Relaxed structures: Rb2LiAlCl6

In Rb2LiAlCl6, every Al atom was replaced by Sc, Sb or Bi. Each began in the structure of Rb2LiAlCl6, and the atoms and the lattice relaxed within its symmetry.

Rb2LiAlCl6 (Fm-3m), relaxed in PBEsol (VASP):
{"group": "Fm-3m", "cell": {"a": 9.786}, "sites": [["Al", "4b", 0, 0, 0.5], ["Cl", "24e", 0, 0, 0.2619], ["Li", "4a", 0, 0, 0], ["Rb", "8c", 0.25, 0.25, 0.25]]}

Rb2LiAlCl6 (Fm-3m), relaxed in r2SCAN (VASP):
{"group": "Fm-3m", "cell": {"a": 9.851}, "sites": [["Al", "4b", 0, 0, 0.5], ["Cl", "24e", 0, 0, 0.2629], ["Li", "4a", 0, 0, 0], ["Rb", "8c", 0.25, 0.25, 0.25]]}

Rb2LiScCl6 (Fm-3m), relaxed in HSE06 (VASP):
{"group": "Fm-3m", "cell": {"a": 10.163}, "sites": [["Cl", "24e", 0, 0, 0.2551], ["Li", "4a", 0, 0, 0], ["Rb", "8c", 0.25, 0.25, 0.25], ["Sc", "4b", 0, 0, 0.5]]}

Rb2LiScCl6 (Fm-3m), relaxed in PBEsol (VASP):
{"group": "Fm-3m", "cell": {"a": 9.996}, "sites": [["Cl", "24e", 0, 0, 0.2531], ["Li", "4a", 0, 0, 0], ["Rb", "8c", 0.25, 0.25, 0.25], ["Sc", "4b", 0, 0, 0.5]]}

Rb2LiScCl6 (Fm-3m), relaxed in r2SCAN (VASP):
{"group": "Fm-3m", "cell": {"a": 10.084}, "sites": [["Cl", "24e", 0, 0, 0.2533], ["Li", "4a", 0, 0, 0], ["Rb", "8c", 0.25, 0.25, 0.25], ["Sc", "4b", 0, 0, 0.5]]}

Rb2LiSbCl6 (Fm-3m), unstable to distortion according to a learned potential, relaxed in HSE06 (VASP):
{"group": "Fm-3m", "cell": {"a": 10.434}, "sites": [["Cl", "24e", 0, 0, 0.2475], ["Li", "4a", 0, 0, 0], ["Rb", "8c", 0.25, 0.25, 0.25], ["Sb", "4b", 0, 0, 0.5]]}

Rb2LiSbCl6 (Fm-3m), unstable to distortion according to a learned potential, relaxed in PBEsol (VASP):
{"group": "Fm-3m", "cell": {"a": 10.289}, "sites": [["Cl", "24e", 0, 0, 0.245], ["Li", "4a", 0, 0, 0], ["Rb", "8c", 0.25, 0.25, 0.25], ["Sb", "4b", 0, 0, 0.5]]}

Rb2LiSbCl6 (Fm-3m), unstable to distortion according to a learned potential, relaxed in r2SCAN (VASP):
{"group": "Fm-3m", "cell": {"a": 10.357}, "sites": [["Cl", "24e", 0, 0, 0.2455], ["Li", "4a", 0, 0, 0], ["Rb", "8c", 0.25, 0.25, 0.25], ["Sb", "4b", 0, 0, 0.5]]}

Rb2LiBiCl6 (Fm-3m), unstable to distortion according to a learned potential, relaxed in HSE06 (VASP):
{"group": "Fm-3m", "cell": {"a": 10.54}, "sites": [["Bi", "4b", 0, 0, 0.5], ["Cl", "24e", 0, 0, 0.2445], ["Li", "4a", 0, 0, 0], ["Rb", "8c", 0.25, 0.25, 0.25]]}

Rb2LiBiCl6 (Fm-3m), unstable to distortion according to a learned potential, relaxed in PBEsol (VASP):
{"group": "Fm-3m", "cell": {"a": 10.392}, "sites": [["Bi", "4b", 0, 0, 0.5], ["Cl", "24e", 0, 0, 0.2422], ["Li", "4a", 0, 0, 0], ["Rb", "8c", 0.25, 0.25, 0.25]]}

Rb2LiBiCl6 (Fm-3m), unstable to distortion according to a learned potential, relaxed in r2SCAN (VASP):
{"group": "Fm-3m", "cell": {"a": 10.459}, "sites": [["Bi", "4b", 0, 0, 0.5], ["Cl", "24e", 0, 0, 0.2426], ["Li", "4a", 0, 0, 0], ["Rb", "8c", 0.25, 0.25, 0.25]]}

Rb2LiSbCl6 (Fm-3m), held on the lattice of Rb2LiAlCl6, relaxed in HSE06 (VASP):
{"group": "Fm-3m", "cell": {"a": 9.928}, "sites": [["Cl", "24e", 0, 0, 0.2412], ["Li", "4a", 0, 0, 0], ["Rb", "8c", 0.25, 0.25, 0.25], ["Sb", "4b", 0, 0, 0.5]]}

Rb2LiSbCl6 (Fm-3m), held on the lattice of Rb2LiAlCl6, relaxed in PBEsol (VASP):
{"group": "Fm-3m", "cell": {"a": 9.786}, "sites": [["Cl", "24e", 0, 0, 0.2391], ["Li", "4a", 0, 0, 0], ["Rb", "8c", 0.25, 0.25, 0.25], ["Sb", "4b", 0, 0, 0.5]]}

Rb2LiSbCl6 (Fm-3m), held on the lattice of Rb2LiAlCl6, relaxed in r2SCAN (VASP):
{"group": "Fm-3m", "cell": {"a": 9.852}, "sites": [["Cl", "24e", 0, 0, 0.2399], ["Li", "4a", 0, 0, 0], ["Rb", "8c", 0.25, 0.25, 0.25], ["Sb", "4b", 0, 0, 0.5]]}
